Relaxed structures: NiWO4

In NiWO4, one O atom in 16 (next to 2 Ni and 1 W) was replaced by C or As. All runs used one cell of 24 atoms, in which the atoms and the lattice relaxed.

C substituting for O (next to 2 Ni and 1 W) in NiWO4 (P2/c), 1 in 16, spin-polarized, not the ground state, relaxed in HSE06:
24
Lattice="-4.6075 0.0268 4.9033 4.6441 0.0184 4.9404 -4.6306 5.7026 0.0072" pbc="T T T"
W -2.307 1.826 1.231
Ni -4.589 4.875 1.194
O -1.117 0.731 1.992
O -1.326 3.466 2.125
O -3.322 2.226 2.801
O -3.514 5.014 2.923
Ni 0.04 0.922 3.691
W -2.35 3.879 3.673
O -5.755 5.003 4.442
O -1.172 4.967 4.436
O -1.258 2.247 4.585
O -5.917 2.255 4.589
O -3.315 3.458 5.239
O 1.311 3.493 5.286
O 1.15 0.729 5.42
C -3.577 0.767 5.368
Ni -4.608 4.797 6.143
W -2.146 1.924 6.201
O -1.088 0.69 6.906
O -1.271 3.565 7.06
O -3.241 2.278 7.757
O -3.491 5.016 7.858
W -2.315 3.917 8.628
Ni 0.049 0.925 8.661

C substituting for O (next to 2 Ni and 1 W) in NiWO4 (P2/c), 1 in 16, spin-polarized, not the ground state, relaxed in PBEsol:
24
Lattice="-4.521 0.0083 4.91 4.5139 0.0388 4.9071 -4.4985 5.5855 0.0286" pbc="T T T"
W -2.278 1.831 1.239
Ni -4.457 4.836 1.174
O -1.05 0.703 1.986
O -1.245 3.431 2.114
O -3.276 2.168 2.842
O -3.449 4.948 2.891
Ni 0.002 0.877 3.685
W -2.289 3.786 3.674
O -5.574 4.919 4.49
O -1.098 4.893 4.476
O -5.736 2.152 4.566
O -1.258 2.161 4.552
C -3.566 0.641 5.309
O -3.273 3.43 5.283
O 1.259 3.461 5.277
O 1.069 0.717 5.376
W -2.209 1.867 6.172
Ni -4.504 4.767 6.177
O -1.062 0.695 6.958
O -1.204 3.498 7.017
O -3.25 2.209 7.753
O -3.428 4.955 7.861
W -2.215 3.809 8.594
Ni 0.019 0.838 8.68

C substituting for O (next to 2 Ni and 1 W) in NiWO4 (P2/c), 1 in 16, spin-polarized, not the ground state, relaxed in r2SCAN:
24
Lattice="-4.5575 0.0144 4.8928 4.608 0.0525 4.943 -4.5589 5.6536 0.0132" pbc="T T T"
W -2.301 1.814 1.225
Ni -4.49 4.858 1.198
O -1.084 0.715 1.991
O -1.271 3.453 2.128
O -3.295 2.201 2.808
O -3.458 4.995 2.914
Ni 0.034 0.915 3.691
W -2.277 3.861 3.683
O -5.656 4.987 4.46
O -1.115 4.966 4.467
O -5.828 2.215 4.561
O -1.239 2.225 4.574
C -3.555 0.702 5.329
O -3.275 3.457 5.258
O 1.318 3.501 5.301
O 1.137 0.73 5.403
W -2.179 1.882 6.186
Ni -4.531 4.795 6.156
O -1.059 0.697 6.931
O -1.197 3.563 7.059
O -3.221 2.268 7.748
O -3.425 5.011 7.845
W -2.214 3.911 8.608
Ni 0.081 0.921 8.662

C substituting for O (next to 2 Ni and 1 W) in NiWO4 (P2/c), 1 in 16, spin-polarized, not the ground state, relaxed in HISS:
24
Lattice="-4.6017 0.031 4.8955 4.6296 0.0073 4.9246 -4.63 5.6882 0.0073" pbc="T T T"
W -2.3 1.82 1.232
Ni -4.605 4.848 1.194
O -1.127 0.73 1.991
O -1.337 3.454 2.116
O -3.317 2.222 2.793
O -3.517 4.992 2.925
Ni 0.039 0.918 3.681
W -2.359 3.866 3.662
O -5.761 4.985 4.426
O -1.184 4.951 4.414
O -1.251 2.246 4.576
O -5.916 2.255 4.588
O -3.31 3.444 5.224
O 1.295 3.472 5.268
O 1.144 0.723 5.41
C -3.564 0.781 5.372
Ni -4.61 4.773 6.123
W -2.125 1.927 6.184
O -1.092 0.686 6.88
O -1.287 3.55 7.039
O -3.231 2.27 7.741
O -3.498 4.991 7.842
Ni 0.028 0.918 8.633
W -2.34 3.896 8.614

As substituting for O (next to 2 Ni and 1 W) in NiWO4 (P2/c), 1 in 16, spin-polarized, not the ground state, relaxed in HSE06:
24
Lattice="-4.6067 -0.1664 4.9663 4.7534 0.3064 5.0979 -4.3764 5.5489 0.0125" pbc="T T T"
W -2.341 1.706 1.231
Ni -4.298 4.641 1.392
O -0.952 0.748 1.95
O -1.138 3.543 2.176
O -3.166 2.049 2.818
O -3.337 4.873 3.164
Ni 0.058 0.966 3.76
W -1.927 3.856 3.78
O -0.9 5.088 4.468
O -5.811 2.001 4.59
O -1.043 2.368 4.656
O -6.011 4.974 4.659
As -3.041 0.385 5.298
O -3.081 3.434 5.44
O 1.519 3.575 5.532
O 1.332 0.83 5.591
Ni -4.429 4.737 6.252
W -1.944 2.283 6.542
O -0.904 0.872 6.989
O -0.838 3.742 7.27
O -3.221 2.147 8.002
O -3.284 4.83 7.953
Ni 0.154 0.969 8.687
W -2.153 3.652 8.717

As substituting for O (next to 2 Ni and 1 W) in NiWO4 (P2/c), 1 in 16, spin-polarized, not the ground state, relaxed in PBEsol (doubtful):
24
Lattice="-4.4739 -0.1432 4.9494 4.6098 0.2642 5.0749 -4.2844 5.5267 0.0055" pbc="T T T"
W -2.246 1.723 1.245
Ni -4.207 4.638 1.316
O -0.896 0.676 1.948
O -1.109 3.469 2.107
O -3.106 2.037 2.863
O -3.271 4.879 3.11
W -1.918 3.794 3.737
Ni 0.068 0.911 3.783
O -0.873 5.036 4.467
O -5.596 2.007 4.562
O -5.853 4.974 4.633
O -1.007 2.312 4.651
As -3.018 0.375 5.273
O -3.068 3.432 5.411
O 1.25 0.811 5.542
O 1.389 3.54 5.506
Ni -4.306 4.77 6.225
W -1.906 2.295 6.489
O -0.926 0.826 6.971
O -0.805 3.714 7.237
O -3.23 4.871 7.933
O -3.178 2.142 7.97
Ni 0.142 0.91 8.667
W -2.113 3.631 8.712

As substituting for O (next to 2 Ni and 1 W) in NiWO4 (P2/c), 1 in 16, spin-polarized, not the ground state, relaxed in r2SCAN:
24
Lattice="-4.5427 -0.1396 4.9633 4.6962 0.2789 5.1038 -4.3522 5.5567 0.0086" pbc="T T T"
W -2.313 1.707 1.224
Ni -4.246 4.665 1.377
O -0.944 0.715 1.963
O -1.122 3.531 2.162
O -3.15 2.063 2.819
O -3.315 4.888 3.137
Ni 0.034 0.926 3.783
W -1.918 3.85 3.78
O -0.886 5.091 4.492
O -5.724 2.027 4.588
O -1.028 2.36 4.658
O -5.931 5.011 4.651
As -3.031 0.409 5.291
O -3.077 3.45 5.436
O 1.464 3.563 5.539
O 1.283 0.806 5.572
Ni -4.39 4.772 6.243
W -1.935 2.281 6.545
O -0.899 0.864 7.009
O -0.817 3.742 7.27
O -3.259 4.855 7.935
O -3.212 2.151 8.016
Ni 0.166 0.958 8.695
W -2.135 3.668 8.723

As substituting for O (next to 2 Ni and 1 W) in NiWO4 (P2/c), 1 in 16, spin-polarized, not the ground state, relaxed in HISS:
24
Lattice="-4.5978 -0.1726 4.9485 4.7386 0.296 5.0738 -4.3668 5.5317 0.0059" pbc="T T T"
W -2.331 1.705 1.225
Ni -4.3 4.62 1.378
O -0.954 0.748 1.938
O -1.145 3.522 2.161
O -3.154 2.047 2.809
O -3.332 4.85 3.15
Ni 0.061 0.963 3.743
W -1.935 3.835 3.761
O -0.906 5.056 4.441
O -5.803 1.987 4.57
O -1.044 2.354 4.637
O -6.003 4.95 4.638
As -3.027 0.375 5.276
O -3.072 3.417 5.414
O 1.515 3.552 5.499
O 1.329 0.827 5.571
Ni -4.426 4.703 6.22
W -1.936 2.263 6.512
O -0.905 0.86 6.964
O -0.842 3.718 7.235
O -3.278 4.8 7.914
O -3.216 2.128 7.96
Ni 0.148 0.957 8.647
W -2.156 3.627 8.675
